Rh2Ga5 (C2/c)

The starting structure is a calculated one from the Alexandria database (agm003288437).

How was it computed?
The geometry is from PBEsol (our DFT code, 420 eV cutoff) under symmetry constraints. Single-point runs followed with the hybrid HSE06 (our DFT code). Values from the machine-learned potential PET-OMAD-S follow a separate relaxation.

Computing times, on virtual CPUs of a shared AMD EPYC server
Method | k-points | One run
PBEsol (our DFT code) | 7×7×5 | 1.8 min on 1 CPU
r2SCAN (VASP) | 7×7×5 | not given
HSE06 (our DFT code) | 7×7×5 | 86 s on 12 CPUs
HISS (our DFT code) | 7×7×5 | 85 s on 12 CPUs
PET-OMAD-S | n/a | under 1 s on 1 CPU
One run is the wall time to compute the 14-atom cell from scratch, at fixed geometry with those k-points, plus any analysis of its bands, orbitals and charges, which differs between methods.

HSE06 tends to make a metal's bands too wide and its moments too large, so a GGA is often nearer to measurement. The density of states is a broadened average over interpolated bands, and can be 20% or more from the value at the Fermi level itself.

Where are the atoms?
The crystal is monoclinic (C2/c). Its primitive cell in extended XYZ format, in Å:
14
Lattice="6.4984 -2.369 0.0231 6.4984 2.369 0.0231 -1.6693 0 7.0956" pbc="T T T"
Ga 5.246 1.554 5.345
Ga 6.081 -1.554 1.797
Ga 6.03 -0.719 6.552
Ga 5.298 0.719 0.589
Ga 4.463 -0.719 4.137
Ga 6.864 0.719 3.005
Ga 2.421 0.314 2.471
Ga 8.907 -0.314 4.67
Ga 9.741 0.314 1.123
Ga 1.586 -0.314 6.019
Rh 6.934 -1.679 4.094
Rh 4.393 1.679 3.048
Rh 3.559 -1.679 6.596
Rh 7.769 1.679 0.546

What does the calculation predict?
Property | PBEsol | HSE06 | PET-OMAD-S
Formation energy (eV/atom) | −0.494 | n/a | −0.478
Volume per atom (Å³) | 15.62 | n/a | 15.55
Bulk modulus (GPa) | 118 | n/a | 114
Density of states within 0.4 eV of E_F (states/eV per atom) | 0.24 | 0.18 | n/a
Shear modulus (GPa) | 58 | n/a | 37

It has no band gap in PBEsol, and the states at the Fermi level are mainly Ga p and Rh d. It has none in HSE06 or HISS either.

What is known of its stability?
At 0 K, PBEsol finds no imaginary vibration at the zone centre.